Relaxed structures: PtCoGeSi

Biaxial strain was applied to PtCoGeSi in the (100) plane. Positive strain is tensile. Indices refer to the conventional cell of the ordered crystal (Pm). The atoms and the rest of the lattice relaxed, so that the only stress is the imposed one.

PtCoGeSi (Pm), -1.5% biaxial strain in the (100) plane, relaxed in PBEsol (VASP):
{"group": "Pm", "cell": {"a": 5.404, "b": 3.378, "c": 5.92, "beta": 90.19}, "sites": [["Co", "1b", 0.49, 0.5, 0.6923], ["Co", "1b", 0.9979, 0.5, 0.7929], ["Ge", "1a", 0.6928, 0, 0.887], ["Ge", "1b", 0.3219, 0.5, 0.0555], ["Pt", "1a", 0.5008, 0, 0.3267], ["Pt", "1a", 0.996, 0, 0.1979], ["Si", "1a", 0.1825, 0, 0.6013], ["Si", "1b", 0.818, 0.5, 0.4465]]}

PtCoGeSi (Pm), +1.5% biaxial strain in the (100) plane, relaxed in PBEsol (VASP):
{"group": "Pm", "cell": {"a": 5.26, "b": 3.481, "c": 6.1, "beta": 90.52}, "sites": [["Co", "1b", 0.4915, 0.5, 0.6974], ["Co", "1b", 0.9983, 0.5, 0.7839], ["Ge", "1a", 0.6984, 0, 0.884], ["Ge", "1b", 0.3205, 0.5, 0.0576], ["Pt", "1a", 0.4972, 0, 0.3266], ["Pt", "1a", 0.9935, 0, 0.2028], ["Si", "1a", 0.1856, 0, 0.6043], ["Si", "1b", 0.8151, 0.5, 0.4435]]}

PtCoGeSi (Pm), +3% biaxial strain in the (100) plane, relaxed in PBEsol (VASP):
{"group": "Pm", "cell": {"a": 5.208, "b": 3.533, "c": 6.19, "beta": 90.69}, "sites": [["Co", "1b", 0.4923, 0.5, 0.7], ["Co", "1b", 0.9988, 0.5, 0.7793], ["Ge", "1a", 0.702, 0, 0.8824], ["Ge", "1b", 0.3191, 0.5, 0.0586], ["Pt", "1a", 0.4956, 0, 0.3269], ["Pt", "1a", 0.9919, 0, 0.2051], ["Si", "1a", 0.1874, 0, 0.6054], ["Si", "1b", 0.813, 0.5, 0.4424]]}

PtCoGeSi (Pm), +3% biaxial strain in the (100) plane, other dimensions held, relaxed in PBEsol (VASP):
{"group": "Pm", "cell": {"a": 5.324, "b": 3.533, "c": 6.19, "beta": 90.37}, "sites": [["Co", "1b", 0.0003, 0.5, 0.7797], ["Co", "1b", 0.4938, 0.5, 0.7], ["Ge", "1a", 0.7023, 0, 0.8837], ["Ge", "1b", 0.3176, 0.5, 0.0587], ["Pt", "1a", 0.4951, 0, 0.3264], ["Pt", "1a", 0.9911, 0, 0.2054], ["Si", "1a", 0.1879, 0, 0.6036], ["Si", "1b", 0.8119, 0.5, 0.4425]]}
